Crystal record: YSc3In2N6 (P3m1)

The starting structure is that of ScN (Fm-3m), with 1/6 of the Sc replaced by Y and 1/3 of the Sc replaced by In in one ordered arrangement.

Method
The geometry is from HSE06 (our DFT code, 420 eV cutoff) under symmetry constraints. Values from r2SCAN (our DFT code) and r2SCAN+D3(BJ)-ATM+SOC (our DFT code) follow a separate relaxation.

Computing times, on virtual CPUs of a shared AMD EPYC server
Method | k-points | One run
HSE06 (our DFT code) | 5×5×1 | 39 s on 1 CPU
r2SCAN (our DFT code) | 9×9×2 | 40 s on 1 CPU
r2SCAN-L (VASP) | 9×9×2 | not given
r2SCAN+D3(BJ)-ATM+SOC (our DFT code) | 9×9×2 | 96 s on 1 CPU
HISS (our DFT code) | 5×5×1 | 52 s on 1 CPU
One run is the wall time to compute the 12-atom cell from scratch, at fixed geometry with those k-points, plus any analysis of its bands, orbitals and charges, which differs between methods. Semilocal runs correct the energies, forces and stresses of HSE06 (our DFT code) and HISS (our DFT code) for a coarse k-mesh, and a single run's time leaves them out.

The HSE06 k-mesh is coarse, which can put its gap about 0.05 eV off.

Properties
Property | HSE06 | r2SCAN | r2SCAN+D3(BJ)-ATM+SOC
Band gap (eV) | 1.53 | 0.92 | 0.90
Formation energy (eV/atom) | −1.232 | −1.372 | −1.430
Volume per atom (Å³) | 12.22 | 12.32 | 12.23
Harmonic-mean electron mass (m_e) | n/a | 0.403 | 0.402
Harmonic-mean hole mass (m_e) | n/a | 0.43 | 0.43

In HSE06 the gap is indirect. The hybrid HISS in our DFT code disagrees on the band gap, giving 2.06 eV. Local-orbital LDA in the program SIESTA disagrees on the band gap, giving 0.41 eV.

Stability
At 0 K, HSE06 finds no imaginary vibration at the zone centre.

Structure
The crystal is trigonal (P3m1). Its primitive cell in extended XYZ format, in Å:
12
Lattice="1.6329 0 2.8283 -3.2658 0 0 0 -15.8741 0" pbc="T T T"
N 0 -1.189 1.886
N 0 -3.888 0
N -1.633 -6.576 0.943
N 0 -9.414 1.886
N 0 -11.979 0
N -1.633 -14.542 0.943
Sc 0 -15.838 0
Sc -1.633 -10.709 0.943
Sc 0 -13.271 1.886
Y 0 -7.979 0
In -1.633 -2.552 0.943
In 0 -5.244 1.886